Relaxed structures: GeO2

Hydrostatic pressure was applied to GeO2. The atoms and the lattice relaxed at each pressure.

GeO2 (Pa-3), at 3 GPa, relaxed in PBEsol:
{"group": "Pa-3", "cell": {"a": 4.693}, "sites": [["Ge", "4a", 0, 0, 0], ["O", "8c", 0.1563, 0.6563, 0.8437]]}

GeO2 (Pa-3), at 6 GPa, relaxed in PBEsol:
{"group": "Pa-3", "cell": {"a": 4.676}, "sites": [["Ge", "4a", 0, 0, 0], ["O", "8c", 0.1561, 0.6561, 0.8439]]}

GeO2 (Pa-3), at 12 GPa, relaxed in PBEsol:
{"group": "Pa-3", "cell": {"a": 4.645}, "sites": [["Ge", "4a", 0, 0, 0], ["O", "8c", 0.1557, 0.6557, 0.8443]]}
